Relaxed structures: Ti3CN2

In Ti3CN2, every Ti atom was replaced by Nb or Hf. Each began in the structure of Ti3CN2, and the atoms and the lattice relaxed within its symmetry.

Ti3CN2 (I4/mmm), relaxed in r2SCAN (VASP):
{"group": "I4/mmm", "cell": {"a": 3.013, "c": 12.862}, "sites": [["C", "2b", 0, 0, 0.5], ["N", "4e", 0, 0, 0.168], ["Ti", "2a", 0, 0, 0], ["Ti", "4e", 0, 0, 0.3362]]}

Ti3CN2 (I4/mmm), relaxed in LDA (ABINIT):
{"group": "I4/mmm", "cell": {"a": 2.967, "c": 12.643}, "sites": [["C", "2b", 0, 0, 0.5], ["N", "4e", 0, 0, 0.1676], ["Ti", "2a", 0, 0, 0], ["Ti", "4e", 0, 0, 0.335]]}

Ti3CN2 (I4/mmm), relaxed in MS0 (VASP):
{"group": "I4/mmm", "cell": {"a": 3.014, "c": 12.871}, "sites": [["C", "2b", 0, 0, 0.5], ["N", "4e", 0, 0, 0.1684], ["Ti", "2a", 0, 0, 0], ["Ti", "4e", 0, 0, 0.3363]]}

Nb3CN2 (I4/mmm), relaxed in r2SCAN (VASP):
{"group": "I4/mmm", "cell": {"a": 3.138, "c": 13.364}, "sites": [["C", "2b", 0, 0, 0.5], ["N", "4e", 0, 0, 0.1697], ["Nb", "2a", 0, 0, 0], ["Nb", "4e", 0, 0, 0.3427]]}

Nb3CN2 (I4/mmm), relaxed in LDA (ABINIT):
{"group": "I4/mmm", "cell": {"a": 3.098, "c": 13.165}, "sites": [["C", "2b", 0, 0, 0.5], ["N", "4e", 0, 0, 0.1669], ["Nb", "2a", 0, 0, 0], ["Nb", "4e", 0, 0, 0.3369]]}

Nb3CN2 (I4/mmm), relaxed in MS0 (VASP):
{"group": "I4/mmm", "cell": {"a": 3.129, "c": 13.366}, "sites": [["C", "2b", 0, 0, 0.5], ["N", "4e", 0, 0, 0.1702], ["Nb", "2a", 0, 0, 0], ["Nb", "4e", 0, 0, 0.3441]]}

Hf3CN2 (I4/mmm), relaxed in r2SCAN (VASP):
{"group": "I4/mmm", "cell": {"a": 3.213, "c": 13.72}, "sites": [["C", "2b", 0, 0, 0.5], ["Hf", "2a", 0, 0, 0], ["Hf", "4e", 0, 0, 0.3366], ["N", "4e", 0, 0, 0.1696]]}

Hf3CN2 (I4/mmm), relaxed in LDA (ABINIT):
{"group": "I4/mmm", "cell": {"a": 3.168, "c": 13.503}, "sites": [["C", "2b", 0, 0, 0.5], ["Hf", "2a", 0, 0, 0], ["Hf", "4e", 0, 0, 0.3355], ["N", "4e", 0, 0, 0.1686]]}

Hf3CN2 (I4/mmm), relaxed in MS0 (VASP):
{"group": "I4/mmm", "cell": {"a": 3.204, "c": 13.696}, "sites": [["C", "2b", 0, 0, 0.5], ["Hf", "2a", 0, 0, 0], ["Hf", "4e", 0, 0, 0.337], ["N", "4e", 0, 0, 0.1696]]}

Hf3CN2 (I4/mmm), held on the lattice of Ti3CN2, relaxed in r2SCAN (VASP):
{"group": "I4/mmm", "cell": {"a": 3.013, "c": 12.862}, "sites": [["C", "2b", 0, 0, 0.5], ["Hf", "2a", 0, 0, 0], ["Hf", "4e", 0, 0, 0.3353], ["N", "4e", 0, 0, 0.1688]]}

Hf3CN2 (I4/mmm), held on the lattice of Ti3CN2, relaxed in PBEsol (VASP):
{"group": "I4/mmm", "cell": {"a": 2.989, "c": 12.75}, "sites": [["C", "2b", 0, 0, 0.5], ["Hf", "2a", 0, 0, 0], ["Hf", "4e", 0, 0, 0.3346], ["N", "4e", 0, 0, 0.1681]]}

Hf3CN2 (I4/mmm), held on the lattice of Ti3CN2, relaxed in LDA (ABINIT):
{"group": "I4/mmm", "cell": {"a": 2.967, "c": 12.643}, "sites": [["C", "2b", 0, 0, 0.5], ["Hf", "2a", 0, 0, 0], ["Hf", "4e", 0, 0, 0.3344], ["N", "4e", 0, 0, 0.168]]}

Hf3CN2 (I4/mmm), held on the lattice of Ti3CN2, relaxed in MS0 (VASP):
{"group": "I4/mmm", "cell": {"a": 3.014, "c": 12.871}, "sites": [["C", "2b", 0, 0, 0.5], ["Hf", "2a", 0, 0, 0], ["Hf", "4e", 0, 0, 0.3354], ["N", "4e", 0, 0, 0.1689]]}
